Computed properties of Mg2Lu2O5 (P63/mmc)

Mg2Lu2O5 was modelled from Mg2Sc2O5 (P63mc; itself made from Zn2In2O5 by substitution) by replacing Sc by In, then replacing In by Lu.

Method
We optimised the atoms and lattice with plane-wave r2SCAN in VASP, keeping the symmetry. We then ran the hybrid HSE06 (VASP) on the result. For comparison we relaxed it with PBEsol (VASP).

Computing times, on virtual CPUs of a shared Intel Xeon server
Method | k-points | One run
r2SCAN (VASP) | 7×7×1 | 5.1 min on 2 CPUs
PBEsol (VASP) | 7×7×1 | 4.6 min on 1 CPU
SCAN (VASP) | 7×7×1 | 45 min on 1 CPU
TASK (VASP) | 7×7×1 | 9.3 min on 1 CPU
RS-DDH (VASP) | 4×4×1 | 5.8 min on 16 CPUs
HSE06 (VASP) | 5×5×1 | 18 min on 16 CPUs
HSE06+BSE (VASP) | 8×8×1 | 20 min on 16 CPUs
One run is the wall time to compute the 18-atom cell from scratch, at fixed geometry with those k-points, plus any analysis of its bands, orbitals and charges, which differs between methods. One run of RS-DDH (VASP) leaves out the run for its permittivity. Semilocal runs correct the energies, forces and stresses of HSE06 (VASP) for a coarse k-mesh, and a single run's time leaves them out. The time of a method with +BSE in its name includes its semilocal bands and screening, but not the run whose gap it borrows.

Optical values are for the mean permittivity over polarisations, from direct transitions, broadened by 0.1 eV or more, and lack excitons, local fields and phonons. They have a k-mesh of their own (12×12×2), which can leave them a few per cent off. For HSE06 they come from the transitions of r2SCAN, all moved by the difference between the direct gaps, which can jump by a few tenths of an eV where that gap changes its k-point or its bands. The onset of absorption is not the band gap. In tests on known crystals, it was typically 23% too low in PBEsol and 8% too low in r2SCAN, but 9% too high with the hybrid HSE06. In tests on transparent crystals, the index at 589 nm was typically 11% too high in PBEsol and 6% too high in r2SCAN, and 3 or 4% off with the hybrid HSE06. The HSE06 k-mesh is coarse, which can put its gap about 0.05 eV off.

Properties
Band gap (eV): r2SCAN gives 3.23, HSE06 gives 4.35, PBEsol gives 2.58
Formation energy (eV/atom): r2SCAN gives −3.308, PBEsol gives −3.086
Volume per atom (Å³): r2SCAN gives 13.57, PBEsol gives 13.47
Onset of strong absorption (10 per μm), in eV: r2SCAN gives 4.95, HSE06 gives 5.96, PBEsol gives 4.45
Reflectance at 589 nm (%): r2SCAN gives 9.8, HSE06 gives 8.5, PBEsol gives 11.9

In r2SCAN the gap is direct; the valence edge is mainly O p and Lu f. Excitons were added by the Bethe-Salpeter equation (HSE06+BSE, in VASP), on r2SCAN bands moved rigidly to the gap of HSE06. The equation's k-mesh and limited bands can put its refractive index 5% off, or 10% near the absorption edge. HSE06's gap is often 1 to 3 eV too narrow in a wide-gap crystal, and about 1 eV in a thin film, which puts the excitons too low by as much, and an index up to 15% too high. In HSE06+BSE, the mean refractive index at 589 nm is 1.90.

Stability
At 0 K, PBEsol finds no imaginary vibration at the zone centre.

Structure
The crystal is hexagonal (P63/mmc). Its primitive cell in POSCAR format:
Mg2Lu2O5
1.0
3.0315 0 -1.7503
-3.0315 0 -1.7503
0 23.0149 0
O Mg Lu
10 4 4
Direct
0.3333 0.6667 0.0349
0.6667 0.3333 0.5349
0.6667 0.3333 0.1428
0.3333 0.6667 0.6428
0.3333 0.6667 0.2345
0.6667 0.3333 0.7345
0.6667 0.3333 0.3424
0.3333 0.6667 0.8424
0.3333 0.6667 0.4387
0.6667 0.3333 0.9387
0.6667 0.3333 0.0579
0.3333 0.6667 0.5579
0.3333 0.6667 0.3194
0.6667 0.3333 0.8194
0 0 0.1887
0 0 0.6887
0.6667 0.3333 0.4387
0.3333 0.6667 0.9387